Relaxed structures: TiSnPt2Se8

One point defect at a time was put into TiSnPt2Se8: Se vacancy (site 1 of 8); Ti-on-Pt antisite (site 1 of 2); Sn-on-Pt antisite (site 1 of 2). The perfect cell has 36 atoms. Its lattice was held, and the atoms relaxed.

A neutral Se vacancy (site 1 of 8) in TiSnPt2Se8 (P3m1), 36-atom cell, relaxed in r2SCAN+D3(BJ):
{"group": "P31m", "cell": {"a": 6.43, "c": 22.788}, "sites": [["Pt", "3c", 0, 0.3334, 0.2372], ["Pt", "3c", 0, 0.3337, 0.0074], ["Se", "1a", 0, 0, 0.064], ["Se", "1a", 0, 0, 0.2947], ["Se", "1a", 0, 0, 0.5649], ["Se", "2b", "1/3", "2/3", 0.0644], ["Se", "2b", "1/3", "2/3", 0.2947], ["Se", "2b", "1/3", "2/3", 0.5655], ["Se", "2b", "1/3", "2/3", 0.8257], ["Se", "3c", 0, 0.6666, 0.4239], ["Se", "3c", 0, 0.6668, 0.1803], ["Se", "3c", 0, 0.6687, 0.9498], ["Se", "3c", 0, 0.702, 0.6996], ["Sn", "3c", 0, 0.3338, 0.4947], ["Ti", "3c", 0, 0.3933, 0.7568]]}

A neutral Se vacancy (site 1 of 8) in TiSnPt2Se8 (P3m1), 36-atom cell, relaxed in rVV10:
{"group": "P31m", "cell": {"a": 6.585, "c": 22.446}, "sites": [["Pt", "3c", 0, 0.3334, 0.2382], ["Pt", "3c", 0, 0.3338, 0.0084], ["Se", "1a", 0, 0, 0.0667], ["Se", "1a", 0, 0, 0.2976], ["Se", "1a", 0, 0, 0.5656], ["Se", "2b", "1/3", "2/3", 0.0672], ["Se", "2b", "1/3", "2/3", 0.2977], ["Se", "2b", "1/3", "2/3", 0.5664], ["Se", "2b", "1/3", "2/3", 0.8273], ["Se", "3c", 0, 0.6667, 0.4188], ["Se", "3c", 0, 0.6668, 0.1794], ["Se", "3c", 0, 0.6695, 0.9488], ["Se", "3c", 0, 0.7031, 0.6989], ["Sn", "3c", 0, 0.3341, 0.4927], ["Ti", "3c", 0, 0.3952, 0.7568]]}

A neutral Ti-on-Pt antisite (site 1 of 2) in TiSnPt2Se8 (P3m1), 36-atom cell, relaxed in r2SCAN+D3(BJ):
{"group": "P31m", "cell": {"a": 6.43, "c": 22.788}, "sites": [["Pt", "1a", 0, 0, 0.2404], ["Pt", "2b", "1/3", "2/3", 0.0079], ["Pt", "2b", "1/3", "2/3", 0.2395], ["Se", "3c", 0, 0.3314, 0.183], ["Se", "3c", 0, 0.3329, 0.4238], ["Se", "3c", 0, 0.3332, 0.695], ["Se", "3c", 0, 0.3409, 0.9469], ["Se", "3c", 0, 0.6645, 0.0673], ["Se", "3c", 0, 0.6654, 0.2972], ["Se", "3c", 0, 0.6663, 0.5651], ["Se", "3c", 0, 0.6669, 0.822], ["Sn", "1a", 0, 0, 0.4949], ["Sn", "2b", "1/3", "2/3", 0.4946], ["Ti", "1a", 0, 0, 0.0046], ["Ti", "1a", 0, 0, 0.7593], ["Ti", "2b", "1/3", "2/3", 0.758]]}

A neutral Ti-on-Pt antisite (site 1 of 2) in TiSnPt2Se8 (P3m1), 36-atom cell, relaxed in rVV10:
{"group": "P31m", "cell": {"a": 6.585, "c": 22.446}, "sites": [["Pt", "1a", 0, 0, 0.2416], ["Pt", "2b", "1/3", "2/3", 0.0085], ["Pt", "2b", "1/3", "2/3", 0.2406], ["Se", "3c", 0, 0.3313, 0.1822], ["Se", "3c", 0, 0.3325, 0.4195], ["Se", "3c", 0, 0.3331, 0.6935], ["Se", "3c", 0, 0.3384, 0.9458], ["Se", "3c", 0, 0.6655, 0.3002], ["Se", "3c", 0, 0.666, 0.5667], ["Se", "3c", 0, 0.6669, 0.8232], ["Se", "3c", 0, 0.6674, 0.0694], ["Sn", "1a", 0, 0, 0.494], ["Sn", "2b", "1/3", "2/3", 0.4934], ["Ti", "1a", 0, 0, 0.0038], ["Ti", "1a", 0, 0, 0.7602], ["Ti", "2b", "1/3", "2/3", 0.7567]]}

A neutral Sn-on-Pt antisite (site 1 of 2) in TiSnPt2Se8 (P3m1), 36-atom cell, relaxed in r2SCAN+D3(BJ):
{"group": "P31m", "cell": {"a": 6.43, "c": 22.788}, "sites": [["Pt", "1a", 0, 0, 0.2435], ["Pt", "2b", "1/3", "2/3", 0.0067], ["Pt", "2b", "1/3", "2/3", 0.242], ["Se", "3c", 0, 0.3305, 0.1857], ["Se", "3c", 0, 0.3327, 0.4241], ["Se", "3c", 0, 0.3335, 0.6931], ["Se", "3c", 0, 0.3558, 0.9447], ["Se", "3c", 0, 0.6481, 0.0678], ["Se", "3c", 0, 0.6649, 0.2998], ["Se", "3c", 0, 0.6662, 0.5651], ["Se", "3c", 0, 0.6674, 0.8199], ["Sn", "1a", 0, 0, 0.0051], ["Sn", "1a", 0, 0, 0.495], ["Sn", "2b", "1/3", "2/3", 0.4946], ["Ti", "1a", 0, 0, 0.7573], ["Ti", "2b", "1/3", "2/3", 0.7559]]}

A neutral Sn-on-Pt antisite (site 1 of 2) in TiSnPt2Se8 (P3m1), 36-atom cell, relaxed in rVV10:
{"group": "P31m", "cell": {"a": 6.585, "c": 22.446}, "sites": [["Pt", "1a", 0, 0, 0.2439], ["Pt", "2b", "1/3", "2/3", 0.0074], ["Pt", "2b", "1/3", "2/3", 0.2424], ["Se", "3c", 0, 0.3303, 0.1842], ["Se", "3c", 0, 0.3323, 0.4199], ["Se", "3c", 0, 0.3333, 0.6921], ["Se", "3c", 0, 0.3572, 0.9433], ["Se", "3c", 0, 0.6483, 0.0704], ["Se", "3c", 0, 0.665, 0.3021], ["Se", "3c", 0, 0.6658, 0.5668], ["Se", "3c", 0, 0.6675, 0.8215], ["Sn", "1a", 0, 0, 0.005], ["Sn", "1a", 0, 0, 0.4943], ["Sn", "2b", "1/3", "2/3", 0.4935], ["Ti", "1a", 0, 0, 0.7586], ["Ti", "2b", "1/3", "2/3", 0.7553]]}
